Relaxed structures: BaSrLa4Zn2O10

In BaSrLa4Zn2O10, every Zn atom was replaced by Mg, Ca or Cd. Each began in the structure of BaSrLa4Zn2O10, and the atoms and the lattice relaxed within its symmetry.

BaSrLa4Mg2O10 (I422), relaxed in PBEsol:
{"group": "I422", "cell": {"a": 6.809, "c": 11.523}, "sites": [["Ba", "2b", 0, 0, 0.5], ["La", "8j", 0.1742, 0.3258, 0.25], ["Mg", "4c", 0, 0.5, 0], ["O", "4e", 0, 0, 0.2524], ["O", "16k", 0.1435, 0.3478, 0.8858], ["Sr", "2a", 0, 0, 0]]}

BaSrLa4Mg2O10 (I422), relaxed in r2SCAN+D3(BJ)-ATM:
{"group": "I422", "cell": {"a": 6.855, "c": 11.526}, "sites": [["Ba", "2b", 0, 0, 0.5], ["La", "8j", 0.1748, 0.3252, 0.25], ["Mg", "4c", 0, 0.5, 0], ["O", "4e", 0, 0, 0.2513], ["O", "16k", 0.1427, 0.349, 0.8866], ["Sr", "2a", 0, 0, 0]]}

BaSrLa4Ca2O10 (I422), unstable to distortion according to a learned potential, relaxed in PBEsol:
{"group": "I422", "cell": {"a": 6.858, "c": 12.286}, "sites": [["Ba", "2b", 0, 0, 0.5], ["Ca", "4c", 0, 0.5, 0], ["La", "8j", 0.1742, 0.3258, 0.25], ["O", "4e", 0, 0, 0.2726], ["O", "16k", 0.1448, 0.3252, 0.8798], ["Sr", "2a", 0, 0, 0]]}

BaSrLa4Ca2O10 (I422), unstable to distortion according to a learned potential, relaxed in r2SCAN+D3(BJ)-ATM:
{"group": "I422", "cell": {"a": 6.899, "c": 12.347}, "sites": [["Ba", "2b", 0, 0, 0.5], ["Ca", "4c", 0, 0.5, 0], ["La", "8j", 0.1749, 0.3251, 0.25], ["O", "4e", 0, 0, 0.2715], ["O", "16k", 0.1454, 0.3256, 0.8802], ["Sr", "2a", 0, 0, 0]]}

BaSrLa4Cd2O10 (I422), unstable to distortion according to a learned potential, relaxed in PBEsol:
{"group": "I422", "cell": {"a": 6.844, "c": 12.118}, "sites": [["Ba", "2b", 0, 0, 0.5], ["Cd", "4c", 0, 0.5, 0], ["La", "8j", 0.1732, 0.3268, 0.25], ["O", "4e", 0, 0, 0.2733], ["O", "16k", 0.1398, 0.3261, 0.8783], ["Sr", "2a", 0, 0, 0]]}

BaSrLa4Cd2O10 (I422), unstable to distortion according to a learned potential, relaxed in r2SCAN+D3(BJ)-ATM:
{"group": "I422", "cell": {"a": 6.885, "c": 12.181}, "sites": [["Ba", "2b", 0, 0, 0.5], ["Cd", "4c", 0, 0.5, 0], ["La", "8j", 0.1737, 0.3263, 0.25], ["O", "4e", 0, 0, 0.2724], ["O", "16k", 0.1401, 0.3268, 0.8787], ["Sr", "2a", 0, 0, 0]]}

BaSrLa4Cd2O10 (I422), held on the lattice of BaSrLa4Zn2O10, relaxed in r2SCAN:
{"group": "I422", "cell": {"a": 6.871, "c": 11.502}, "sites": [["Ba", "2b", 0, 0, 0.5], ["Cd", "4c", 0, 0.5, 0], ["La", "8j", 0.1688, 0.3312, 0.25], ["O", "4e", 0, 0, 0.2612], ["O", "16k", 0.1505, 0.3282, 0.8809], ["Sr", "2a", 0, 0, 0]]}

BaSrLa4Cd2O10 (I422), held on the lattice of BaSrLa4Zn2O10, relaxed in PBEsol:
{"group": "I422", "cell": {"a": 6.807, "c": 11.431}, "sites": [["Ba", "2b", 0, 0, 0.5], ["Cd", "4c", 0, 0.5, 0], ["La", "8j", 0.1674, 0.3326, 0.25], ["O", "4e", 0, 0, 0.2615], ["O", "16k", 0.1516, 0.3272, 0.8808], ["Sr", "2a", 0, 0, 0]]}

BaSrLa4Cd2O10 (I422), held on the lattice of BaSrLa4Zn2O10, relaxed in r2SCAN+D3(BJ)-ATM:
{"group": "I422", "cell": {"a": 6.852, "c": 11.47}, "sites": [["Ba", "2b", 0, 0, 0.5], ["Cd", "4c", 0, 0.5, 0], ["La", "8j", 0.1682, 0.3318, 0.25], ["O", "4e", 0, 0, 0.2606], ["O", "16k", 0.1514, 0.3279, 0.8812], ["Sr", "2a", 0, 0, 0]]}
